Monoclinic TiSiP2O from first principles

This crystal was derived from TiSiN2O (Cc; itself made from Si2N2O by substitution) by replacing N by P.

How was it computed?
Structure relaxed by PBEsol in the program GPAW. Relaxed separately: the machine-learned potential SevenNet-0.

Computing times, on virtual CPUs of a shared server
Method | k-points | One run
PBEsol (GPAW) | 5×5×5 | 3.5 min on 6 CPUs
r2SCAN (VASP) | 5×5×5 | not given
SevenNet-0 | n/a | under 1 s on 1 CPU
One run is the wall time to compute the 10-atom cell from scratch, at fixed geometry with those k-points, plus any analysis of its bands, orbitals and charges, which differs between methods.

An atom moved by 1.0 Å as the cell relaxed, so its bonds may not be those that it was built with. The formation energy's elemental references include orthorhombic P.

What does the calculation predict?
Formation energy (eV/atom): PBEsol gives −0.933, SevenNet-0 gives −1.054
Volume per atom (Å³): PBEsol gives 18.16, SevenNet-0 gives 18.62
Bulk modulus (GPa): SevenNet-0 gives 32

It has no band gap in PBEsol.

What is known of its stability?
At 0 K, SevenNet-0 finds no imaginary vibration in a supercell of 80 atoms.

Where are the atoms?
The crystal is monoclinic (Cc). Its primitive cell in extended XYZ format, in Å:
10
Lattice="5.3582 -3.23 -0.0115 5.3582 3.23 -0.0115 -0.0165 0 5.2465" pbc="T T T"
P 6.961 -2.143 3.657
P 3.587 1.962 0.886
P 6.969 2.143 1.034
P 3.578 -1.962 3.509
O 5.483 -1.463 0.979
O 5.475 1.463 3.602
Si 6.949 -2.116 1.435
Si 6.941 2.116 4.058
Ti 3.778 2.085 3.441
Ti 3.786 -2.085 0.818

Ti has 1 O at 1.81 and 4 P at 2.40 to 2.70 Å; Si has 1 O at 1.67 and 3 P at 2.22 to 2.24 Å.